Relaxed structures: ZnGeN2

In ZnGeN2, every N atom was replaced by P, As or Sb. Each began in the structure of ZnGeN2, and the atoms and the lattice relaxed within its symmetry.

ZnGeP2 (R3m), relaxed in PBE:
{"group": "R3m", "cell": {"a": 3.894, "c": 18.927}, "sites": [["Ge", "3a", 0, 0, 0.9925], ["P", "3a", 0, 0, 0.3781], ["P", "3a", 0, 0, 0.8717], ["Zn", "3a", 0, 0, 0.5077]]}

ZnGeSb2 (R3m), relaxed in PBE:
{"group": "R3m", "cell": {"a": 4.395, "c": 21.308}, "sites": [["Ge", "3a", 0, 0, 0.9936], ["Sb", "3a", 0, 0, 0.3796], ["Sb", "3a", 0, 0, 0.8687], ["Zn", "3a", 0, 0, 0.5082]]}
